Relaxed structures: RuCoIrPtSi8

Biaxial strain was applied to RuCoIrPtSi8 in the (001) plane. Positive strain is tensile. Indices refer to the conventional cell of the ordered crystal (Pmm2). The atoms and the rest of the lattice relaxed, so that the only stress is the imposed one.

RuCoIrPtSi8 (Pmm2), -2.4% biaxial strain in the (001) plane, relaxed in PBEsol (Quantum ESPRESSO):
{"group": "Pmm2", "cell": {"a": 3.762, "b": 5.789, "c": 7.943}, "sites": [["Co", "1a", 0, 0, 0.2491], ["Ir", "1a", 0, 0, 0.7546], ["Pt", "1d", 0.5, 0.5, 0.0082], ["Ru", "1d", 0.5, 0.5, 0.4899], ["Si", "2g", 0, 0.2258, 0.0134], ["Si", "2g", 0, 0.2308, 0.4882], ["Si", "2h", 0.5, 0.2283, 0.256], ["Si", "2h", 0.5, 0.2662, 0.7415]]}

RuCoIrPtSi8 (Pmm2), -1.2% biaxial strain in the (001) plane, relaxed in PBEsol (Quantum ESPRESSO):
{"group": "Pmm2", "cell": {"a": 3.808, "b": 5.86, "c": 7.79}, "sites": [["Co", "1a", 0, 0, 0.2493], ["Ir", "1a", 0, 0, 0.753], ["Pt", "1d", 0.5, 0.5, 0.0124], ["Ru", "1d", 0.5, 0.5, 0.487], ["Si", "2g", 0, 0.2293, 0.0125], ["Si", "2g", 0, 0.2359, 0.4886], ["Si", "2h", 0.5, 0.2199, 0.2565], ["Si", "2h", 0.5, 0.262, 0.7416]]}

RuCoIrPtSi8 (Pmm2), +1.2% biaxial strain in the (001) plane, relaxed in PBEsol (Quantum ESPRESSO):
{"group": "Pmm2", "cell": {"a": 3.9, "b": 6.003, "c": 7.492}, "sites": [["Co", "1a", 0, 0, 0.25], ["Ir", "1a", 0, 0, 0.7503], ["Pt", "1d", 0.5, 0.5, 0.0209], ["Ru", "1d", 0.5, 0.5, 0.4797], ["Si", "2g", 0, 0.2375, 0.0114], ["Si", "2g", 0, 0.2477, 0.4891], ["Si", "2h", 0.5, 0.2073, 0.2569], ["Si", "2h", 0.5, 0.256, 0.7422]]}

RuCoIrPtSi8 (Pmm2), +2.4% biaxial strain in the (001) plane, relaxed in PBEsol (Quantum ESPRESSO):
{"group": "Pmm2", "cell": {"a": 3.947, "b": 6.074, "c": 7.396}, "sites": [["Co", "1a", 0, 0, 0.2505], ["Ir", "1a", 0, 0, 0.7493], ["Pt", "1d", 0.5, 0.5, 0.0223], ["Ru", "1d", 0.5, 0.5, 0.4782], ["Si", "2g", 0, 0.2399, 0.0111], ["Si", "2g", 0, 0.2522, 0.4892], ["Si", "2h", 0.5, 0.2046, 0.2573], ["Si", "2h", 0.5, 0.254, 0.7423]]}

RuCoIrPtSi8 (Pmm2), +2.4% biaxial strain in the (001) plane, other dimensions held, relaxed in PBEsol (Quantum ESPRESSO):
{"group": "Pmm2", "cell": {"a": 3.947, "b": 6.074, "c": 7.607}, "sites": [["Co", "1a", 0, 0, 0.2499], ["Ir", "1a", 0, 0, 0.7505], ["Pt", "1d", 0.5, 0.5, 0.0189], ["Ru", "1d", 0.5, 0.5, 0.4815], ["Si", "2g", 0, 0.2362, 0.011], ["Si", "2g", 0, 0.2469, 0.4896], ["Si", "2h", 0.5, 0.209, 0.2574], ["Si", "2h", 0.5, 0.2547, 0.7416]]}
